Relaxed structures: CHF3

In CHF3 at 8 GPa, every C atom was replaced by Si, Ge or Pb. Each began in the structure of CHF3, and the atoms and the lattice relaxed at 8 GPa within its symmetry.

CHF3 (P63), at 8 GPa, relaxed in LDA (VASP):
{"group": "P6_3", "cell": {"a": 4.685, "c": 4.187}, "sites": [["C", "2b", "1/3", "2/3", 0.5809], ["F", "6c", 0.1451, 0.7823, 0.4625], ["H", "2b", "1/3", "2/3", 0.8426]]}

CHF3 (P63), at 8 GPa, relaxed in r2SCAN+rVV10 (our DFT code):
{"group": "P6_3", "cell": {"a": 4.767, "c": 4.231}, "sites": [["C", "2b", "1/3", "2/3", 0.5808], ["F", "6c", 0.1614, 0.7944, 0.4645], ["H", "2b", "1/3", "2/3", 0.8367]]}

SiHF3 (P63), at 8 GPa, relaxed in HSE06+D3 (VASP) (doubtful: two programs disagree under rVV10):
{"group": "P6_3", "cell": {"a": 5.289, "c": 4.284}, "sites": [["F", "6c", 0.1352, 0.779, 0.4361], ["H", "2b", "1/3", "2/3", 0.9182], ["Si", "2b", "1/3", "2/3", 0.5844]]}

SiHF3 (P63), at 8 GPa, relaxed in rVV10 (our DFT code) (doubtful: two programs disagree under rVV10):
{"group": "P6_3", "cell": {"a": 5.263, "c": 4.272}, "sites": [["F", "6c", 0.1374, 0.7871, 0.4346], ["H", "2b", "1/3", "2/3", 0.9219], ["Si", "2b", "1/3", "2/3", 0.5853]]}

SiHF3 (P63), at 8 GPa, relaxed in r2SCAN+D3(BJ) (our DFT code) (doubtful: two programs disagree under rVV10):
{"group": "P6_3", "cell": {"a": 5.214, "c": 4.255}, "sites": [["F", "6c", 0.1493, 0.7996, 0.4356], ["H", "2b", "1/3", "2/3", 0.9206], ["Si", "2b", "1/3", "2/3", 0.5837]]}

SiHF3 (P63), at 8 GPa, relaxed in LDA (VASP):
{"group": "P6_3", "cell": {"a": 5.164, "c": 4.079}, "sites": [["F", "6c", 0.1222, 0.7709, 0.4254], ["H", "2b", "1/3", "2/3", 0.9442], ["Si", "2b", "1/3", "2/3", 0.5906]]}

SiHF3 (P63), at 8 GPa, relaxed in r2SCAN+rVV10 (our DFT code):
{"group": "P6_3", "cell": {"a": 5.197, "c": 4.247}, "sites": [["F", "6c", 0.1515, 0.8031, 0.435], ["H", "2b", "1/3", "2/3", 0.922], ["Si", "2b", "1/3", "2/3", 0.5839]]}

GeHF3 (P63), at 8 GPa, relaxed in HSE06+D3 (VASP):
{"group": "P6_3", "cell": {"a": 5.388, "c": 4.194}, "sites": [["F", "6c", 0.1059, 0.7468, 0.4098], ["Ge", "2b", "1/3", "2/3", 0.6169], ["H", "2b", "1/3", "2/3", 0.9647]]}

GeHF3 (P63), at 8 GPa, relaxed in rVV10 (our DFT code):
{"group": "P6_3", "cell": {"a": 5.354, "c": 4.196}, "sites": [["F", "6c", 0.1068, 0.7554, 0.4042], ["Ge", "2b", "1/3", "2/3", 0.6229], ["H", "2b", "1/3", "2/3", 0.9755]]}

GeHF3 (P63), at 8 GPa, relaxed in r2SCAN+D3(BJ) (our DFT code):
{"group": "P6_3", "cell": {"a": 5.31, "c": 4.163}, "sites": [["F", "6c", 0.1111, 0.7579, 0.4072], ["Ge", "2b", "1/3", "2/3", 0.6192], ["H", "2b", "1/3", "2/3", 0.9701]]}

GeHF3 (P63), at 8 GPa, relaxed in LDA (VASP):
{"group": "P6_3", "cell": {"a": 5.199, "c": 4.029}, "sites": [["F", "6c", 0.1013, 0.7474, 0.3889], ["Ge", "2b", "1/3", "2/3", 0.638], ["H", "2b", "1/3", "2/3", 0.0064]]}

GeHF3 (P63), at 8 GPa, relaxed in r2SCAN+rVV10 (our DFT code):
{"group": "P6_3", "cell": {"a": 5.28, "c": 4.16}, "sites": [["F", "6c", 0.1122, 0.7609, 0.4064], ["Ge", "2b", "1/3", "2/3", 0.6201], ["H", "2b", "1/3", "2/3", 0.9717]]}
